Relaxed structures: Cu2ZnSiTe4

In Cu2ZnSiTe4, one Zn atom in 4 was replaced by Co or As. All runs used one cell of 32 atoms, in which the atoms and the lattice relaxed.

Co substituting for Zn in Cu2ZnSiTe4 (I-42m), 1 in 4, spin-polarized, relaxed in r2SCAN:
{"group": "I-4m2", "cell": {"a": 8.443, "c": 23.725}, "sites": [["Co", "2a", 0, 0, 0], ["Cu", "16j", 0.2483, 0.2494, 0.1245], ["Si", "4e", 0, 0, 0.2508], ["Si", "4f", 0, 0.5, 0.0003], ["Te", "8i", 0, 0.2412, 0.8145], ["Te", "8i", 0, 0.2431, 0.3155], ["Te", "8i", 0, 0.2527, 0.0632], ["Te", "8i", 0, 0.2585, 0.5649], ["Zn", "2b", 0, 0, 0.5], ["Zn", "2c", 0, 0.5, 0.25], ["Zn", "2d", 0, 0.5, 0.75]]}

Co substituting for Zn in Cu2ZnSiTe4 (I-42m), 1 in 4, spin-polarized, relaxed in PBEsol:
{"group": "I-4m2", "cell": {"a": 8.371, "c": 23.453}, "sites": [["Co", "2a", 0, 0, 0], ["Cu", "16j", 0.2468, 0.2487, 0.1239], ["Si", "4e", 0, 0, 0.2515], ["Si", "4f", 0, 0.5, 0.0013], ["Te", "8i", 0, 0.2422, 0.815], ["Te", "8i", 0, 0.2441, 0.0623], ["Te", "8i", 0, 0.2459, 0.3168], ["Te", "8i", 0, 0.2578, 0.5653], ["Zn", "2b", 0, 0, 0.5], ["Zn", "2c", 0, 0.5, 0.25], ["Zn", "2d", 0, 0.5, 0.75]]}

Co substituting for Zn in Cu2ZnSiTe4 (I-42m), 1 in 4, spin-polarized, relaxed in r2SCAN+rVV10:
{"group": "I-4m2", "cell": {"a": 8.402, "c": 23.595}, "sites": [["Co", "2a", 0, 0, 0], ["Cu", "16j", 0.2483, 0.2493, 0.1245], ["Si", "4e", 0, 0, 0.2508], ["Si", "4f", 0, 0.5, 0.0004], ["Te", "8i", 0, 0.2416, 0.8146], ["Te", "8i", 0, 0.2437, 0.3156], ["Te", "8i", 0, 0.2519, 0.0633], ["Te", "8i", 0, 0.2581, 0.565], ["Zn", "2b", 0, 0, 0.5], ["Zn", "2c", 0, 0.5, 0.25], ["Zn", "2d", 0, 0.5, 0.75]]}

As substituting for Zn in Cu2ZnSiTe4 (I-42m), 1 in 4, spin-polarized, relaxed in r2SCAN:
{"group": "I-4m2", "cell": {"a": 8.586, "c": 23.476}, "sites": [["As", "2a", 0, 0, 0], ["Cu", "16j", 0.2476, 0.2498, 0.6257], ["Si", "4e", 0, 0, 0.2498], ["Si", "4f", 0, 0.5, 0.0002], ["Te", "8i", 0, 0.2416, 0.8151], ["Te", "8i", 0, 0.242, 0.3147], ["Te", "8i", 0, 0.2588, 0.5647], ["Te", "8i", 0, 0.2704, 0.0677], ["Zn", "2b", 0, 0, 0.5], ["Zn", "2c", 0, 0.5, 0.25], ["Zn", "2d", 0, 0.5, 0.75]]}

As substituting for Zn in Cu2ZnSiTe4 (I-42m), 1 in 4, spin-polarized, relaxed in PBEsol:
{"group": "I-4m2", "cell": {"a": 8.52, "c": 23.284}, "sites": [["As", "2a", 0, 0, 0], ["Cu", "16j", 0.247, 0.2501, 0.6259], ["Si", "4e", 0, 0, 0.25], ["Si", "4f", 0, 0.5, 0.5002], ["Te", "8i", 0, 0.2431, 0.8155], ["Te", "8i", 0, 0.2438, 0.3154], ["Te", "8i", 0, 0.2569, 0.5654], ["Te", "8i", 0, 0.2694, 0.0689], ["Zn", "2b", 0, 0, 0.5], ["Zn", "2c", 0, 0.5, 0.25], ["Zn", "2d", 0, 0.5, 0.75]]}

As substituting for Zn in Cu2ZnSiTe4 (I-42m), 1 in 4, spin-polarized, relaxed in r2SCAN+rVV10:
{"group": "I-4m2", "cell": {"a": 8.545, "c": 23.329}, "sites": [["As", "2a", 0, 0, 0], ["Cu", "16j", 0.2474, 0.2499, 0.6257], ["Si", "4e", 0, 0, 0.2497], ["Si", "4f", 0, 0.5, 0.0002], ["Te", "8i", 0, 0.2422, 0.8152], ["Te", "8i", 0, 0.2424, 0.3148], ["Te", "8i", 0, 0.2583, 0.5648], ["Te", "8i", 0, 0.2702, 0.068], ["Zn", "2b", 0, 0, 0.5], ["Zn", "2c", 0, 0.5, 0.25], ["Zn", "2d", 0, 0.5, 0.75]]}
